Computed properties of RbZnSb (F-43m)

RbZnSb was derived from NaZnSb (F-43m) by replacing Na by Rb.

r2SCAN: meta-GGA DFT (VASP), gave the structure
HSE06: hybrid DFT (VASP), relaxed for itself
PBEsol: plane-wave DFT (Quantum ESPRESSO), relaxed for itself
PET-OMat-S: machine-learned potential, relaxed for itself

Computing times, on virtual CPUs of a shared Intel Xeon server
Method | k-points | One run
r2SCAN (VASP) | 8×8×8 | not given
r2SCAN (GPAW) | 8×8×8 | 72 s on 2 CPUs
PBEsol (Quantum ESPRESSO) | 8×8×8 | not given
r2SCAN+D3(BJ) (GPAW) | 8×8×8 | 85 s on 2 CPUs
mTASK (VASP) | 8×8×8 | not given
HSE06 (VASP) | 4×4×4 | not given
PET-OMat-S | n/a | under 1 s on 1 CPU
One run is the wall time to compute the 3-atom cell from scratch, at fixed geometry with those k-points, plus any analysis of its bands, orbitals and charges, which differs between methods. Semilocal runs correct the energies, forces and stresses of HSE06 (VASP) for a coarse k-mesh, and a single run's time leaves them out.

A machine-learned potential finds that this structure, once disturbed, distorts and gains at least 346 meV per atom.

The crystal is cubic (F-43m). Its primitive cell in extended XYZ format, in Å:
3
Lattice="0 3.5937 3.5937 3.5937 0 3.5937 3.5937 3.5937 0" pbc="T T T"
Rb 0 0 0
Zn 5.391 5.391 5.391
Sb 3.594 3.594 3.594

At 0 K, PBEsol finds it unstable against strain, though local-orbital PBEsol in the program SIESTA finds no imaginary vibration at the zone centre.

Method | Formation energy (eV/atom) | Volume per atom (Å³) | Highest TO phonon at Γ (cm⁻¹)
r2SCAN | −0.102 | 30.94 | n/a
HSE06 | −0.056 | 31.07 | n/a
PBEsol | −0.010 | 29.50 | 132
PET-OMat-S | −0.019 | 32.27 | 121

It has no band gap in r2SCAN. It has none in HSE06 either. The hybrid TPSSh in the program VASP has no result, as it failed a test of convergence.

A sample of this composition has been made, with a cell that fits P63/mmc (Owens-Baird et al., 2020).